Relaxed structures: ZrSeTe

Biaxial strain was applied to a sheet of ZrSeTe in its plane. Positive strain is tensile. Only the atoms relaxed in the strained cells.

A sheet of ZrSeTe, -2% biaxial strain in its plane, relaxed in PBE (GPAW):
3
Lattice="3.8021 0 0 -1.901 3.2927 0 0 0 16.4265" pbc="T T F"
Te 0 0 6.484
Zr 0 2.195 8.408
Se 1.901 1.098 9.933

A sheet of ZrSeTe, -1% biaxial strain in its plane, relaxed in PBE (GPAW):
3
Lattice="3.8409 0 0 -1.9204 3.3263 0 0 0 16.4265" pbc="T T F"
Te 0 0 6.506
Zr 0 2.218 8.408
Se 1.92 1.109 9.911

A sheet of ZrSeTe, +1% biaxial strain in its plane, relaxed in PBE (GPAW):
3
Lattice="3.9185 0 0 -1.9592 3.3935 0 0 0 16.4265" pbc="T T F"
Te 0 0 6.541
Zr 0 2.262 8.411
Se 1.959 1.131 9.873

A sheet of ZrSeTe, +2% biaxial strain in its plane, relaxed in PBE (GPAW):
3
Lattice="3.9573 0 0 -1.9786 3.4271 0 0 0 16.4265" pbc="T T F"
Te 0 0 6.56
Zr 0 2.285 8.412
Se 1.979 1.142 9.853
